Relaxed structures: InGaAl4P2As4

In InGaAl4P2As4, every P atom was replaced by N or Sb. Each began in the structure of InGaAl4P2As4, and the atoms and the lattice relaxed within its symmetry.

InGaAl4P2As4 (C2/m), relaxed in r2SCAN (VASP):
{"group": "C2/m", "cell": {"a": 6.384, "b": 11.471, "c": 6.405, "beta": 110.06}, "sites": [["Al", "4g", 0, 0.1517, 0], ["Al", "4h", 0, 0.3446, 0.5], ["As", "8j", 0.2436, 0.3205, 0.245], ["Ga", "2b", 0, 0.5, 0], ["In", "2c", 0, 0, 0.5], ["P", "4i", 0.2394, 0.5, 0.7599]]}

InGaAl4N2As4 (C2/m), relaxed in PBEsol (VASP):
{"group": "C2/m", "cell": {"a": 5.859, "b": 12.182, "c": 5.863, "beta": 119.02}, "sites": [["Al", "4g", 0, 0.1131, 0], ["Al", "4h", 0, 0.3855, 0.5], ["As", "8j", 0.2389, 0.3124, 0.2423], ["Ga", "2b", 0, 0.5, 0], ["In", "2c", 0, 0, 0.5], ["N", "4i", 0.2499, 0, 0.2501]]}

InGaAl4Sb2As4 (C2/m), unstable to distortion according to a learned potential, relaxed in PBEsol (VASP):
{"group": "C2/m", "cell": {"a": 6.667, "b": 12.074, "c": 6.654, "beta": 111.46}, "sites": [["Al", "4g", 0, 0.1833, 0], ["Al", "4h", 0, 0.3108, 0.5], ["As", "8j", 0.2427, 0.3289, 0.2453], ["Ga", "2b", 0, 0.5, 0], ["In", "2c", 0, 0, 0.5], ["Sb", "4i", 0.2419, 0.5, 0.7574]]}
